Orthorhombic Ag2Te3 from first principles

The starting structure is a calculated one from the Alexandria database (agm003272874).

Method
Our DFT code relaxed the cell in r2SCAN, with our DFT code's soft PAW datasets, plane waves to 500 eV, Gaussian smearing of 0.1 eV. A copy was also relaxed with PBEsol (our DFT code).

Computing times, on virtual CPUs of a shared AMD EPYC server
Method | k-points | One run
r2SCAN (our DFT code) | 13×13×13 | 1.7 min on 2 CPUs
r2SCAN (VASP) | 13×13×13 | not given
PBEsol (our DFT code) | 13×13×13 | 1.8 min on 1 CPU
MGGAC (VASP) | 13×13×13 | not given
r2SCAN+SOC (our DFT code) | 13×13×13 | 80 s on 6 CPUs
HSE06 (our DFT code) | 11×11×11 | 85 s on 16 CPUs
One run is the wall time to compute the 5-atom cell from scratch, at fixed geometry with those k-points, plus any analysis of its bands, orbitals and charges, which differs between methods.

The density of states is a broadened average over interpolated bands, and can be 20% or more from the value at the Fermi level itself.

Structure
The crystal is orthorhombic (Immm). Its primitive cell in fractional coordinates:
a, b, c = 3.265, 6.872, 6.872 Å; α, β, γ = 86.01°, 76.26°, 103.74°
Ag 0.2712 0.2712 0.7288
Ag 0.7288 0.7288 0.2712
Te 0.5 0 0
Te 0.5 0.3095 0.3095
Te 0.5 0.6905 0.6905

Stability
At 0 K, PBEsol finds a vibration that is very soft or unstable. In r2SCAN it is unstable against its elements.

Properties
Formation energy (eV/atom): r2SCAN gives 0.031, PBEsol gives 0.060
Volume per atom (Å³): r2SCAN gives 28.83, PBEsol gives 27.62
Density of states at E_F (states/eV per atom): r2SCAN gives 0.26, PBEsol gives 0.28
Highest phonon at Γ (cm⁻¹): PBEsol gives 157

It has no band gap in r2SCAN, and the states at the Fermi level are mainly Te p. It has none in HSE06 either. The machine-learned potential SevenNet-l3i5 has no result, as it relaxes the parent to another structure.